Relaxed structures: Ca3Pt4Zn7

In Ca3Pt4Zn7, one Zn atom in 14 (next to 3 Pt and 5 Zn) was replaced by Mg, Al or Cd. All runs used one cell of 28 atoms, in which the atoms and the lattice relaxed.

Ca3Pt4Zn7 (P-1), relaxed in r2SCAN:
{"group": "P-1", "cell": {"a": 4.284, "b": 8.046, "c": 8.303, "alpha": 102.31, "beta": 104.94, "gamma": 105.43}, "sites": [["Ca", "1a", 0, 0, 0], ["Ca", "2i", 0.0047, 0.3062, 0.7029], ["Pt", "2i", 0.2871, 0.4024, 0.171], ["Pt", "2i", 0.3747, 0.0411, 0.7091], ["Zn", "1h", 0.5, 0.5, 0.5], ["Zn", "2i", 0.2135, 0.7156, 0.7116], ["Zn", "2i", 0.2743, 0.1294, 0.4187], ["Zn", "2i", 0.3467, 0.6677, 0.026]]}

Ca3Pt4Zn7 (P-1), relaxed in PBEsol:
{"group": "P-1", "cell": {"a": 4.276, "b": 7.975, "c": 8.23, "alpha": 102.29, "beta": 105.04, "gamma": 105.54}, "sites": [["Ca", "1a", 0, 0, 0], ["Ca", "2i", 0.004, 0.3052, 0.7026], ["Pt", "2i", 0.2863, 0.4022, 0.1698], ["Pt", "2i", 0.3734, 0.041, 0.7065], ["Zn", "1h", 0.5, 0.5, 0.5], ["Zn", "2i", 0.212, 0.7137, 0.7105], ["Zn", "2i", 0.2754, 0.1332, 0.4171], ["Zn", "2i", 0.3471, 0.6682, 0.0263]]}

Ca3Pt4Zn7 (P-1), relaxed in HSE06:
{"group": "P-1", "cell": {"a": 4.297, "b": 8.131, "c": 8.431, "alpha": 102.22, "beta": 104.74, "gamma": 105.3}, "sites": [["Ca", "1a", 0, 0, 0], ["Ca", "2i", 0.0062, 0.3089, 0.7034], ["Pt", "2i", 0.2893, 0.4026, 0.1758], ["Pt", "2i", 0.3792, 0.0456, 0.7138], ["Zn", "1h", 0.5, 0.5, 0.5], ["Zn", "2i", 0.2195, 0.7223, 0.7164], ["Zn", "2i", 0.2698, 0.1191, 0.4202], ["Zn", "2i", 0.3443, 0.6627, 0.0259]]}

Ca3Pt4Zn7 (P-1), relaxed in HISS:
{"group": "P-1", "cell": {"a": 4.318, "b": 8.099, "c": 8.384, "alpha": 102.36, "beta": 104.89, "gamma": 105.46}, "sites": [["Ca", "1a", 0, 0, 0], ["Ca", "2i", 0.0048, 0.3074, 0.7022], ["Pt", "2i", 0.2886, 0.4015, 0.1757], ["Pt", "2i", 0.3757, 0.0442, 0.7083], ["Zn", "1h", 0.5, 0.5, 0.5], ["Zn", "2i", 0.2216, 0.7231, 0.7195], ["Zn", "2i", 0.2704, 0.1238, 0.4167], ["Zn", "2i", 0.3448, 0.6623, 0.0269]]}

Mg substituting for Zn (next to 3 Pt and 5 Zn) in Ca3Pt4Zn7 (P-1), 1 in 14, relaxed in r2SCAN:
28
Lattice="7.8035 -2.15 0.0665 2.4669 2.1438 7.6765 0.0037 -8.5867 0.002" pbc="T T T"
Ca 7.795 -6.484 0.073
Zn 2.585 -6.461 0.245
Zn 2.805 -2.126 0.235
Pt 5.023 -6.432 1.293
Pt 5.159 -2.147 1.445
Pt 1.026 -2.148 2.138
Ca 3.088 -8.584 2.286
Zn 6.252 -8.522 2.296
Pt 0.985 -6.437 2.265
Zn 6.287 -4.357 2.293
Ca 3.121 -4.296 2.27
Zn 7.756 -2.185 3.213
Zn 7.879 -6.404 3.307
Zn 5.16 -6.412 3.84
Zn 5.096 -2.226 3.952
Zn 2.437 -6.418 4.444
Zn 2.334 -2.168 4.392
Ca 7.202 -8.583 5.401
Pt 9.204 -2.146 5.434
Pt 9.255 -6.447 5.545
Zn 3.991 -4.273 5.469
Ca 7.155 -4.304 5.499
Mg 3.979 -0.031 5.509
Pt 5.221 -6.423 6.379
Pt 5.273 -2.171 6.467
Zn 7.606 -6.494 7.549
Zn 7.695 -2.099 7.536
Ca 2.476 -6.403 7.662

Mg substituting for Zn (next to 3 Pt and 5 Zn) in Ca3Pt4Zn7 (P-1), 1 in 14, relaxed in PBEsol:
28
Lattice="7.7184 -2.147 0.0722 2.4471 2.1434 7.5857 -0.0031 -8.5993 0.0081" pbc="T T T"
Ca 7.702 -6.511 0.085
Zn 2.842 -2.095 0.24
Zn 2.512 -6.498 0.261
Pt 4.936 -6.431 1.232
Pt 5.153 -2.145 1.483
Pt 1.028 -2.144 2.091
Zn 6.183 -8.489 2.242
Ca 3.081 -4.298 2.229
Ca 3.043 -8.596 2.303
Pt 0.985 -6.458 2.321
Zn 6.213 -4.394 2.269
Zn 7.582 -2.198 3.129
Zn 7.788 -6.388 3.269
Zn 5.119 -6.41 3.765
Zn 5.005 -2.261 3.965
Zn 2.306 -2.19 4.339
Zn 2.497 -6.41 4.441
Ca 7.124 -8.592 5.304
Pt 9.084 -2.131 5.282
Zn 3.948 -4.256 5.416
Pt 9.136 -6.459 5.493
Ca 7.081 -4.306 5.461
Mg 3.928 -0.065 5.493
Pt 5.138 -6.433 6.28
Pt 5.25 -2.181 6.46
Zn 7.67 -2.068 7.44
Zn 7.48 -6.535 7.469
Ca 2.453 -6.398 7.574

Mg substituting for Zn (next to 3 Pt and 5 Zn) in Ca3Pt4Zn7 (P-1), 1 in 14, relaxed in HSE06:
28
Lattice="7.8896 -2.1481 0.0363 2.4652 2.1491 7.8108 -0.0011 -8.597 0.0005" pbc="T T T"
Ca 7.871 -6.491 0.044
Zn 2.635 -6.485 0.244
Zn 2.886 -2.113 0.217
Pt 5.079 -6.438 1.326
Pt 5.224 -2.146 1.501
Pt 1.063 -2.151 2.116
Ca 3.14 -8.596 2.337
Zn 6.369 -8.527 2.252
Pt 1.021 -6.445 2.285
Zn 6.398 -4.362 2.264
Ca 3.17 -4.297 2.28
Zn 8.04 -6.397 3.342
Zn 7.918 -2.194 3.254
Zn 5.198 -6.413 3.878
Zn 5.144 -2.217 4.014
Zn 2.247 -2.173 4.45
Zn 2.385 -6.417 4.528
Ca 7.227 -8.587 5.448
Pt 9.262 -2.141 5.536
Zn 3.954 -4.259 5.595
Ca 7.181 -4.304 5.598
Mg 3.954 -0.04 5.648
Pt 9.293 -6.447 5.653
Pt 5.219 -6.428 6.417
Pt 5.292 -2.172 6.539
Zn 7.717 -2.078 7.641
Zn 7.598 -6.513 7.655
Ca 2.465 -6.406 7.805

Mg substituting for Zn (next to 3 Pt and 5 Zn) in Ca3Pt4Zn7 (P-1), 1 in 14, relaxed in HISS:
28
Lattice="7.8219 -2.1568 0.0401 2.4497 2.1629 7.7266 -0.0146 -8.68 0.0126" pbc="T T T"
Ca 7.787 -6.565 0.051
Zn 2.957 -2.088 0.225
Zn 2.562 -6.595 0.274
Pt 5 -6.48 1.263
Pt 5.251 -2.149 1.575
Pt 1.065 -2.168 2.076
Zn 6.316 -8.548 2.163
Zn 6.341 -4.429 2.218
Ca 3.134 -4.332 2.236
Pt 1.012 -6.522 2.377
Ca 3.111 -0.003 2.374
Zn 7.739 -2.227 3.152
Zn 7.961 -6.424 3.288
Zn 5.175 -6.446 3.792
Zn 5.047 -2.28 4.055
Zn 2.208 -2.218 4.409
Zn 2.473 -6.463 4.556
Ca 7.161 -8.664 5.33
Pt 9.176 -2.138 5.371
Pt 9.186 -6.512 5.587
Zn 3.905 -4.272 5.577
Ca 7.116 -4.343 5.579
Mg 3.909 -0.089 5.68
Pt 5.117 -6.5 6.3
Pt 5.277 -2.207 6.554
Zn 7.708 -2.041 7.545
Zn 7.462 -6.618 7.581
Ca 2.435 -6.452 7.729

Al substituting for Zn (next to 3 Pt and 5 Zn) in Ca3Pt4Zn7 (P-1), 1 in 14, relaxed in r2SCAN:
28
Lattice="7.7204 -2.1295 -0.0036 2.3813 2.1557 7.6767 -0.017 -8.5794 -0.007" pbc="T T T"
Ca 7.689 -10.689 0.005
Ca 7.691 -6.453 0.022
Zn 2.521 -6.505 0.176
Zn 2.744 -2.054 0.229
Pt 4.93 -6.417 1.18
Pt 5.092 -2.139 1.41
Zn 6.189 -8.497 2.169
Ca 3.086 -4.289 2.208
Zn 6.22 -4.346 2.213
Pt 1.032 -2.129 2.188
Pt 0.998 -6.437 2.282
Ca 3.055 -8.559 2.351
Zn 7.652 -2.151 3.175
Zn 7.802 -6.383 3.25
Zn 5.126 -6.405 3.699
Zn 4.995 -2.142 3.914
Zn 2.322 -2.199 4.429
Zn 2.438 -6.371 4.497
Ca 7.03 -8.563 5.316
Ca 7.008 -4.269 5.428
Zn 3.869 -4.204 5.444
Pt 9.153 -2.125 5.38
Pt 9.051 -6.418 5.525
Al 3.873 -0.058 5.579
Pt 4.946 -6.461 6.198
Pt 5.099 -2.092 6.442
Zn 7.329 -6.487 7.473
Zn 7.556 -2.058 7.451

Al substituting for Zn (next to 3 Pt and 5 Zn) in Ca3Pt4Zn7 (P-1), 1 in 14, relaxed in PBEsol:
28
Lattice="7.6503 -2.1157 -0.0066 2.3588 2.1497 7.6082 -0.0262 -8.5573 -0.0036" pbc="T T T"
Ca 7.613 -10.65 0.002
Ca 7.614 -6.434 0.02
Zn 2.458 -6.508 0.183
Zn 2.761 -2.027 0.226
Pt 4.859 -6.387 1.132
Pt 5.076 -2.125 1.429
Zn 6.126 -8.438 2.131
Pt 1.029 -2.117 2.144
Zn 6.156 -4.352 2.197
Ca 3.052 -4.273 2.178
Pt 0.993 -6.428 2.309
Ca 3.047 0.02 2.358
Zn 7.527 -2.149 3.115
Zn 7.727 -6.344 3.217
Zn 5.077 -6.371 3.642
Zn 4.931 -2.151 3.916
Zn 2.283 -2.206 4.384
Zn 2.457 -6.345 4.48
Ca 6.956 -8.534 5.24
Pt 9.053 -2.105 5.286
Ca 6.939 -4.253 5.393
Zn 3.831 -4.173 5.389
Pt 8.95 -6.4 5.488
Al 3.835 -0.08 5.548
Pt 4.878 -6.441 6.127
Pt 5.073 -2.094 6.434
Zn 7.225 -6.485 7.409
Zn 7.517 -2.022 7.379

Al substituting for Zn (next to 3 Pt and 5 Zn) in Ca3Pt4Zn7 (P-1), 1 in 14, relaxed in HSE06:
28
Lattice="7.7805 -2.133 -0.0149 2.391 2.1676 7.7855 -0.0278 -8.6316 -0.0025" pbc="T T T"
Ca 7.735 -10.746 0.004
Ca 7.747 -6.481 0.017
Zn 2.554 -6.571 0.183
Zn 2.801 -2.045 0.228
Pt 4.967 -6.445 1.204
Pt 5.137 -2.139 1.463
Zn 6.264 -8.534 2.14
Zn 6.297 -4.365 2.2
Ca 3.118 -4.312 2.208
Pt 1.062 -2.142 2.193
Pt 1.02 -6.478 2.307
Ca 3.113 0.022 2.42
Zn 7.765 -2.161 3.216
Zn 7.932 -6.409 3.302
Zn 5.158 -6.414 3.73
Zn 5.032 -2.176 3.97
Zn 2.264 -2.222 4.492
Zn 2.393 -6.402 4.57
Ca 7.044 -8.607 5.37
Ca 7.039 -4.289 5.521
Pt 9.21 -2.13 5.46
Pt 9.081 -6.448 5.635
Zn 3.851 -4.226 5.559
Al 3.859 -0.067 5.715
Pt 4.936 -6.516 6.227
Pt 5.115 -2.095 6.506
Zn 7.584 -2.044 7.539
Zn 7.312 -6.531 7.574

Al substituting for Zn (next to 3 Pt and 5 Zn) in Ca3Pt4Zn7 (P-1), 1 in 14, relaxed in HISS:
28
Lattice="7.7375 -2.1312 -0.0207 2.3744 2.175 7.7411 -0.0372 -8.6593 0.0001" pbc="T T T"
Ca 7.683 -10.769 -0.003
Ca 7.697 -6.5 0.014
Zn 2.516 -6.614 0.191
Zn 2.824 -2.029 0.227
Pt 4.923 -6.452 1.167
Pt 5.139 -2.136 1.491
Zn 6.224 -8.532 2.088
Zn 6.266 -4.385 2.166
Ca 3.093 -4.322 2.183
Pt 1.064 -2.142 2.192
Pt 1.009 -6.504 2.346
Ca 3.095 0.023 2.435
Zn 7.656 -2.164 3.156
Zn 7.879 -6.411 3.265
Zn 5.14 -6.408 3.674
Zn 4.981 -2.203 3.979
Zn 2.252 -2.238 4.484
Zn 2.424 -6.416 4.574
Ca 6.992 -8.628 5.31
Pt 9.15 -2.124 5.372
Ca 6.995 -4.297 5.496
Zn 3.817 -4.226 5.543
Pt 9.011 -6.466 5.59
Al 3.824 -0.083 5.727
Pt 4.869 -6.539 6.15
Pt 5.086 -2.104 6.496
Zn 7.228 -6.563 7.528
Zn 7.553 -2.021 7.485

Cd substituting for Zn (next to 3 Pt and 5 Zn) in Ca3Pt4Zn7 (P-1), 1 in 14, relaxed in r2SCAN:
28
Lattice="7.841 -2.1559 0.086 2.4978 2.1497 7.6561 0.0036 -8.6106 0.0022" pbc="T T T"
Zn 2.739 -2.169 0.234
Zn 2.653 -6.451 0.269
Pt 5.106 -6.458 1.367
Pt 5.144 -2.15 1.398
Ca 3.118 -8.614 2.242
Pt 0.992 -6.457 2.236
Pt 1.014 -2.151 2.163
Zn 6.299 -8.589 2.304
Ca 3.131 -4.307 2.298
Zn 6.311 -4.327 2.301
Zn 7.822 -2.173 3.248
Zn 7.899 -6.441 3.296
Zn 5.179 -6.379 3.902
Zn 5.144 -2.254 3.919
Zn 2.4 -6.458 4.408
Zn 2.35 -2.152 4.385
Cd 4.05 -0.006 5.342
Ca 7.237 -8.598 5.448
Pt 9.338 -6.463 5.519
Zn 4.039 -4.315 5.469
Ca 7.204 -4.322 5.483
Pt 9.194 -2.154 5.472
Pt 5.319 -6.414 6.464
Pt 5.313 -2.212 6.455
Zn 7.73 -6.472 7.544
Zn 7.701 -2.144 7.549
Ca 2.515 -6.45 7.636
Ca 2.513 -2.166 7.641

Cd substituting for Zn (next to 3 Pt and 5 Zn) in Ca3Pt4Zn7 (P-1), 1 in 14, relaxed in PBEsol:
28
Lattice="7.7557 -2.1568 0.1034 2.4885 2.1506 7.5687 0.0025 -8.6181 0.0036" pbc="T T T"
Zn 2.743 -2.152 0.247
Zn 2.598 -6.472 0.279
Pt 5.026 -6.458 1.323
Pt 5.122 -2.153 1.417
Ca 3.07 -8.621 2.248
Pt 1.014 -2.148 2.157
Zn 6.213 -8.566 2.296
Pt 0.984 -6.468 2.263
Zn 6.234 -4.357 2.293
Ca 3.091 -4.309 2.265
Zn 7.648 -2.18 3.18
Zn 7.794 -6.437 3.271
Zn 5.136 -6.391 3.85
Zn 5.066 -2.27 3.916
Zn 2.374 -2.166 4.348
Zn 2.454 -6.451 4.38
Pt 9.095 -2.149 5.339
Cd 4.024 -0.019 5.316
Ca 7.183 -8.605 5.377
Zn 4.021 -4.311 5.411
Ca 7.152 -4.324 5.443
Pt 9.242 -6.472 5.461
Pt 5.272 -6.421 6.39
Pt 5.292 -2.211 6.428
Ca 2.512 -6.453 7.54
Zn 7.649 -6.498 7.474
Zn 7.677 -2.125 7.462
Ca 2.506 -2.174 7.558

Cd substituting for Zn (next to 3 Pt and 5 Zn) in Ca3Pt4Zn7 (P-1), 1 in 14, relaxed in HSE06:
28
Lattice="7.927 -2.1607 0.067 2.5059 2.1569 7.7844 0.0028 -8.633 0.0007" pbc="T T T"
Zn 2.784 -2.181 0.228
Zn 2.739 -6.459 0.264
Pt 5.18 -6.476 1.428
Pt 5.191 -2.157 1.425
Pt 1.032 -6.472 2.231
Pt 1.048 -2.158 2.175
Ca 3.174 -8.637 2.269
Zn 6.41 -8.627 2.289
Ca 3.182 -4.317 2.339
Zn 6.419 -4.326 2.276
Zn 8.045 -6.462 3.331
Zn 7.998 -2.173 3.302
Zn 5.22 -6.414 3.965
Zn 5.208 -2.226 3.957
Zn 2.336 -6.481 4.476
Zn 2.302 -2.151 4.458
Cd 4.03 0 5.467
Ca 7.27 0.014 5.533
Pt 9.396 -6.479 5.61
Zn 4.021 -4.324 5.598
Ca 7.246 -4.333 5.551
Pt 9.256 -2.161 5.594
Pt 5.347 -6.426 6.53
Pt 5.335 -2.217 6.502
Zn 7.764 -6.478 7.649
Zn 7.711 -2.159 7.66
Ca 2.517 -6.463 7.77
Ca 2.52 -2.173 7.77

Cd substituting for Zn (next to 3 Pt and 5 Zn) in Ca3Pt4Zn7 (P-1), 1 in 14, relaxed in HISS:
28
Lattice="7.8924 -2.1708 0.0922 2.5205 2.1684 7.7322 0.0017 -8.6771 0.0005" pbc="T T T"
Zn 2.801 -2.178 0.243
Zn 2.713 -6.504 0.277
Pt 5.156 -6.507 1.417
Pt 5.197 -2.17 1.454
Pt 1.05 -2.166 2.186
Ca 3.149 -8.68 2.283
Zn 6.378 -8.657 2.273
Pt 1.025 -6.507 2.266
Zn 6.394 -4.362 2.266
Ca 3.166 -4.339 2.321
Zn 7.992 -6.486 3.317
Zn 7.902 -2.189 3.266
Zn 5.211 -6.445 3.942
Zn 5.177 -2.246 3.968
Zn 2.336 -2.17 4.441
Zn 2.39 -6.504 4.468
Ca 7.273 -8.663 5.49
Ca 7.243 -4.353 5.539
Pt 9.234 -2.168 5.513
Cd 4.037 -0.007 5.468
Pt 9.374 -6.511 5.572
Zn 4.028 -4.336 5.577
Pt 5.336 -6.455 6.486
Pt 5.341 -2.227 6.493
Zn 7.736 -6.526 7.615
Zn 7.725 -2.154 7.615
Ca 2.533 -6.489 7.713
Ca 2.535 -2.19 7.719
